Relaxed structures: Cu2SiO4

Biaxial strain was applied to Cu2SiO4 in the (001) plane. Positive strain is tensile. The atoms and the rest of the lattice relaxed, so that the only stress is the imposed one.

Cu2SiO4 (I-42d), spin-polarized, relaxed in r2SCAN (doubtful: two programs disagree under PBEsol):
{"group": "I-42d", "cell": {"a": 7.038, "c": 6.357}, "sites": [["Cu", "8d", 0.146, 0.75, 0.625], ["O", "16e", 0.033, 0.1874, 0.8534], ["Si", "4a", 0, 0, 0]]}

Cu2SiO4 (I-42d), spin-polarized, relaxed in r2SCAN+D4:
{"group": "I-42d", "cell": {"a": 7.031, "c": 6.322}, "sites": [["Cu", "8d", 0.1456, 0.75, 0.625], ["O", "16e", 0.0336, 0.1873, 0.8528], ["Si", "4a", 0, 0, 0]]}

Cu2SiO4 (I-42d), spin-polarized, relaxed in HSE06:
{"group": "I-42d", "cell": {"a": 7.175, "c": 6.143}, "sites": [["Cu", "8d", 0.1437, 0.75, 0.625], ["O", "16e", 0.0378, 0.1815, 0.8471], ["Si", "4a", 0, 0, 0]]}

Cu2SiO4 (I-42d), spin-polarized, relaxed in HSE03:
{"group": "I-42d", "cell": {"a": 7.177, "c": 6.145}, "sites": [["Cu", "8d", 0.1437, 0.75, 0.625], ["O", "16e", 0.0378, 0.1814, 0.8471], ["Si", "4a", 0, 0, 0]]}

Cu2SiO4 (I-42d), -0.8% biaxial strain in the (001) plane, spin-polarized, relaxed in r2SCAN (doubtful: two programs disagree under PBEsol):
{"group": "I-42d", "cell": {"a": 6.982, "c": 6.445}, "sites": [["Cu", "8d", 0.144, 0.75, 0.625], ["O", "16e", 0.0306, 0.1894, 0.8554], ["Si", "4a", 0, 0, 0]]}

Cu2SiO4 (I-42d), -0.8% biaxial strain in the (001) plane, spin-polarized, relaxed in PBEsol (doubtful: two programs disagree under PBEsol):
{"group": "I-42d", "cell": {"a": 6.928, "c": 6.5}, "sites": [["Cu", "8d", 0.1403, 0.75, 0.625], ["O", "16e", 0.025, 0.194, 0.857], ["Si", "4a", 0, 0, 0]]}

Cu2SiO4 (I-42d), -0.8% biaxial strain in the (001) plane, spin-polarized, relaxed in r2SCAN+D4:
{"group": "I-42d", "cell": {"a": 6.974, "c": 6.417}, "sites": [["Cu", "8d", 0.1436, 0.75, 0.625], ["O", "16e", 0.031, 0.1894, 0.8551], ["Si", "4a", 0, 0, 0]]}

Cu2SiO4 (I-42d), -0.8% biaxial strain in the (001) plane, spin-polarized, relaxed in HSE06:
{"group": "I-42d", "cell": {"a": 7.117, "c": 6.221}, "sites": [["Cu", "8d", 0.1432, 0.75, 0.625], ["O", "16e", 0.0372, 0.1825, 0.8484], ["Si", "4a", 0, 0, 0]]}

Cu2SiO4 (I-42d), -0.8% biaxial strain in the (001) plane, spin-polarized, relaxed in HSE03:
{"group": "I-42d", "cell": {"a": 7.12, "c": 6.224}, "sites": [["Cu", "8d", 0.1432, 0.75, 0.625], ["O", "16e", 0.0372, 0.1825, 0.8484], ["Si", "4a", 0, 0, 0]]}

Cu2SiO4 (I-42d), +0.8% biaxial strain in the (001) plane, spin-polarized, relaxed in r2SCAN (doubtful: two programs disagree under PBEsol):
{"group": "I-42d", "cell": {"a": 7.095, "c": 6.258}, "sites": [["Cu", "8d", 0.1468, 0.75, 0.625], ["O", "16e", 0.0354, 0.1853, 0.8509], ["Si", "4a", 0, 0, 0]]}

Cu2SiO4 (I-42d), +0.8% biaxial strain in the (001) plane, spin-polarized, relaxed in PBEsol (doubtful):
{"group": "I-42d", "cell": {"a": 7.04, "c": 6.29}, "sites": [["Cu", "8d", 0.1453, 0.75, 0.625], ["O", "16e", 0.0319, 0.1893, 0.8515], ["Si", "4a", 0, 0, 0]]}

Cu2SiO4 (I-42d), +0.8% biaxial strain in the (001) plane, spin-polarized, relaxed in r2SCAN+D4:
{"group": "I-42d", "cell": {"a": 7.086, "c": 6.223}, "sites": [["Cu", "8d", 0.1462, 0.75, 0.625], ["O", "16e", 0.0362, 0.185, 0.8503], ["Si", "4a", 0, 0, 0]]}

Cu2SiO4 (I-42d), +0.8% biaxial strain in the (001) plane, spin-polarized, relaxed in HSE06:
{"group": "I-42d", "cell": {"a": 7.232, "c": 6.069}, "sites": [["Cu", "8d", 0.1439, 0.75, 0.625], ["O", "16e", 0.0385, 0.1806, 0.8461], ["Si", "4a", 0, 0, 0]]}

Cu2SiO4 (I-42d), +0.8% biaxial strain in the (001) plane, spin-polarized, relaxed in HSE03:
{"group": "I-42d", "cell": {"a": 7.235, "c": 6.071}, "sites": [["Cu", "8d", 0.1438, 0.75, 0.625], ["O", "16e", 0.0385, 0.1806, 0.8461], ["Si", "4a", 0, 0, 0]]}

Cu2SiO4 (I-42d), +1.6% biaxial strain in the (001) plane, spin-polarized, relaxed in r2SCAN (doubtful: two programs disagree under PBEsol):
{"group": "I-42d", "cell": {"a": 7.151, "c": 6.131}, "sites": [["Cu", "8d", 0.1444, 0.75, 0.625], ["O", "16e", 0.0389, 0.1823, 0.8471], ["Si", "4a", 0, 0, 0]]}

Cu2SiO4 (I-42d), +1.6% biaxial strain in the (001) plane, spin-polarized, relaxed in PBEsol (doubtful):
{"group": "I-42d", "cell": {"a": 7.095, "c": 6.187}, "sites": [["Cu", "8d", 0.1476, 0.75, 0.625], ["O", "16e", 0.0348, 0.1871, 0.8488], ["Si", "4a", 0, 0, 0]]}

Cu2SiO4 (I-42d), +1.6% biaxial strain in the (001) plane, spin-polarized, relaxed in r2SCAN+D4:
{"group": "I-42d", "cell": {"a": 7.142, "c": 6.096}, "sites": [["Cu", "8d", 0.1442, 0.75, 0.625], ["O", "16e", 0.0397, 0.182, 0.8465], ["Si", "4a", 0, 0, 0]]}

Cu2SiO4 (I-42d), +1.6% biaxial strain in the (001) plane, spin-polarized, relaxed in HSE06:
{"group": "I-42d", "cell": {"a": 7.29, "c": 6.0}, "sites": [["Cu", "8d", 0.1443, 0.75, 0.625], ["O", "16e", 0.0388, 0.1797, 0.845], ["Si", "4a", 0, 0, 0]]}

Cu2SiO4 (I-42d), +1.6% biaxial strain in the (001) plane, spin-polarized, relaxed in HSE03:
{"group": "I-42d", "cell": {"a": 7.292, "c": 6.002}, "sites": [["Cu", "8d", 0.1442, 0.75, 0.625], ["O", "16e", 0.0387, 0.1797, 0.845], ["Si", "4a", 0, 0, 0]]}

Cu2SiO4 (I-42d), +1.6% biaxial strain in the (001) plane, other dimensions held, spin-polarized, relaxed in r2SCAN (doubtful: two programs disagree under PBEsol):
{"group": "I-42d", "cell": {"a": 7.151, "c": 6.356}, "sites": [["Cu", "8d", 0.1487, 0.75, 0.625], ["O", "16e", 0.034, 0.1851, 0.8524], ["Si", "4a", 0, 0, 0]]}

Cu2SiO4 (I-42d), +1.6% biaxial strain in the (001) plane, other dimensions held, spin-polarized, relaxed in PBEsol (doubtful):
{"group": "I-42d", "cell": {"a": 7.095, "c": 6.391}, "sites": [["Cu", "8d", 0.1455, 0.75, 0.625], ["O", "16e", 0.0302, 0.1889, 0.8527], ["Si", "4a", 0, 0, 0]]}

Cu2SiO4 (I-42d), +1.6% biaxial strain in the (001) plane, other dimensions held, spin-polarized, relaxed in r2SCAN+D4:
{"group": "I-42d", "cell": {"a": 7.142, "c": 6.323}, "sites": [["Cu", "8d", 0.1478, 0.75, 0.625], ["O", "16e", 0.0347, 0.1848, 0.8517], ["Si", "4a", 0, 0, 0]]}

Cu2SiO4 (I-42d), +1.6% biaxial strain in the (001) plane, other dimensions held, spin-polarized, relaxed in HSE06:
{"group": "I-42d", "cell": {"a": 7.29, "c": 6.143}, "sites": [["Cu", "8d", 0.1441, 0.75, 0.625], ["O", "16e", 0.0364, 0.1804, 0.8471], ["Si", "4a", 0, 0, 0]]}

Cu2SiO4 (I-42d), +1.6% biaxial strain in the (001) plane, other dimensions held, spin-polarized, relaxed in HSE03:
{"group": "I-42d", "cell": {"a": 7.292, "c": 6.145}, "sites": [["Cu", "8d", 0.1441, 0.75, 0.625], ["O", "16e", 0.0364, 0.1804, 0.8471], ["Si", "4a", 0, 0, 0]]}
